Relaxed structures: MgMnCo3O8

One point defect at a time was put into MgMnCo3O8: O interstitial; Mn interstitial; He interstitial. The perfect cell has 26 atoms. Its lattice was held, and the atoms relaxed.

MgMnCo3O8 (C2), spin-polarized, relaxed in PBEsol (VASP):
{"group": "C2", "cell": {"a": 9.617, "b": 5.559, "c": 6.838, "beta": 134.34}, "sites": [["Co", "2b", 0, 0.7504, 0.5], ["Co", "4c", 0.2361, 0.5051, 0.4754], ["Mg", "2a", 0, 0.0075, 0], ["Mn", "2b", 0, 0.2599, 0.5], ["O", "4c", 0.0073, 0.0045, 0.6951], ["O", "4c", 0.0208, 0.508, 0.7044], ["O", "4c", 0.2284, 0.7677, 0.294], ["O", "4c", 0.2318, 0.2425, 0.2989]]}

A neutral O interstitial in MgMnCo3O8 (C2), 26-atom cell, spin-polarized, relaxed in PBEsol (VASP):
27
Lattice="0 -5.5589 0 -0.007 2.7795 -4.89 9.6168 0 -0.0715" pbc="T T T"
Mg 9.594 -2.814 -4.868
O 5.624 -2.815 -4.248
O 6.913 -2.817 -3.774
O 3.832 -1.304 -3.497
O 6.333 -0.019 -3.548
O 3.815 1.258 -3.54
O 8.894 -1.45 -3.449
O 1.558 -0.036 -3.352
O 8.889 1.41 -3.426
O 1.501 -2.792 -3.309
Co 4.601 -2.811 -2.776
Mn 7.242 -1.379 -2.518
Co 4.735 -0.012 -2.471
Co 7.236 1.391 -2.543
Mn 2.346 -4.221 -2.366
Co 2.357 -1.376 -2.384
Co -0.002 -0.019 -2.445
Co 9.588 -2.797 -2.302
O 5.567 -4.063 -1.74
O 5.546 -1.544 -1.714
O 7.935 -2.8 -1.504
O 8.002 -0.012 -1.483
O 3.233 -2.801 -1.439
O 3.201 -0.028 -1.431
O 0.74 -4.254 -1.314
O 0.762 -1.345 -1.345
Mg 4.845 -2.774 -0.148

A neutral Mn interstitial in MgMnCo3O8 (C2), 26-atom cell, spin-polarized, relaxed in PBEsol (VASP):
27
Lattice="0 -5.5589 0 -0.007 2.7795 -4.89 9.6168 0 -0.0715" pbc="T T T"
Mg 5.122 -0.017 -4.9
Mn 2.53 1.365 -4.562
O 1.584 -2.713 -3.743
O 1.651 -0.137 -3.708
O 6.379 -2.822 -3.484
O 8.814 -1.484 -3.532
O 3.985 -1.365 -3.456
O 4.106 1.286 -3.53
O 8.827 1.426 -3.522
O 6.333 -0.036 -3.382
Co 4.776 -2.817 -2.551
Co 0.055 -0.023 -2.613
Mn 7.209 -1.478 -2.499
Co 2.401 -1.393 -2.463
Co 7.209 1.389 -2.499
Co 0.025 -2.817 -2.375
Co 4.746 -0.023 -2.313
O 8.085 -0.036 -1.615
O 5.591 -4.133 -1.475
O 8.039 -2.822 -1.513
O 5.604 -1.484 -1.465
O 0.816 -1.365 -1.47
O 0.696 -4.273 -1.395
O 3.217 -2.713 -1.183
O 3.15 -0.137 -1.217
Mn 2.271 -4.194 -0.364
Mg 9.296 -0.017 -0.097

A neutral He interstitial in MgMnCo3O8 (C2), 26-atom cell, spin-polarized, relaxed in PBEsol (VASP):
27
Lattice="0 -5.5589 0 -0.007 2.7795 -4.89 9.6168 0 -0.0715" pbc="T T T"
O 6.445 -2.824 -3.472
O 8.832 -1.487 -3.518
O 1.61 -0.044 -3.464
O 4.014 1.282 -3.47
O 8.823 1.43 -3.493
O 1.528 -2.805 -3.418
O 4.004 -1.34 -3.445
O 6.343 -0.025 -3.448
Co 4.82 -2.808 -2.591
Co 0.011 -0.029 -2.565
Co 2.393 -1.393 -2.468
Mn 7.218 -1.442 -2.493
Mn 2.392 1.337 -2.468
Co 7.217 1.387 -2.493
Co 9.599 -2.808 -2.397
Co 4.789 -0.029 -2.37
O 5.606 -4.119 -1.516
O 3.267 -2.805 -1.513
O 8 -2.824 -1.498
O 5.596 -1.497 -1.491
O 0.787 -1.349 -1.468
O 3.165 -0.045 -1.489
O 8.082 -0.025 -1.543
O 0.778 -4.266 -1.443
Mg 4.808 -2.82 -0.036
Mg 0 -0.041 0
He 4.808 -0.015 -0.036
